Crystal record: Ni6CuAu5 (Pmm2)

Ni6CuAu5 was derived from Ni6CuIn5 (Pmm2; itself made from NiIn by substitution) by replacing In by Au.

VASP relaxed the cell in PBEsol, with PBE PAW potentials (Ni, Cu, Au), a 500 eV cutoff, Gaussian smearing of 0.1 eV. That geometry also served for r2SCAN (VASP). A copy was also relaxed with the machine-learned potential PET-OMat-S.

Computing times, on virtual CPUs of a shared server
Method | k-points | One run
PBEsol (VASP) | 7×6×3 | 2.8 min on 12 CPUs
r2SCAN (VASP) | 7×6×3 | 10 min on 16 CPUs
PET-OMat-S | n/a | under 1 s on 1 CPU
One run is the wall time to compute the 12-atom cell from scratch, at fixed geometry with those k-points, plus any analysis of its bands, orbitals and charges, which differs between methods.

A machine-learned potential finds that this structure, once disturbed, distorts and gains at least 31 meV per atom. The density of states is a broadened average over interpolated bands, and can be 20% or more from the value at the Fermi level itself. The spins were started parallel, and another order may lie lower.

The crystal is orthorhombic (Pmm2). Its primitive cell in extended XYZ format, in Å:
12
Lattice="4.224 0 0 0 4.9547 0 0 0 8.5936" pbc="T T T"
Ni 0 1.234 2.161
Ni 0 2.477 8.551
Ni 0 1.195 6.431
Ni 0 3.76 6.431
Ni 0 0 4.364
Ni 0 3.721 2.161
Cu 2.112 0 5.754
Au 2.112 2.477 7.022
Au 2.112 2.477 1.388
Au 0 0 0.005
Au 2.112 0 2.982
Au 0 2.477 4.312

Property | PBEsol | PET-OMat-S | r2SCAN
Formation energy (eV/atom) | 0.248 | 0.201 | n/a
Spin moment per atom (μB) | 0.16 | n/a | 0.31
Volume per atom (Å³) | 14.99 | 15.72 | n/a
Density of states within 0.4 eV of E_F (states/eV per atom) | 1.03 | n/a | 0.76

It has no band gap in PBEsol, and the states at the Fermi level are mainly Ni d. With 9×8×5 k-points in place of 7×6×3, PBEsol converged to another spin state.

At 0 K, PET-OMat-S finds it unstable, with imaginary vibration at the zone centre (down to 40i cm⁻¹). In PBEsol it is unstable against its elements.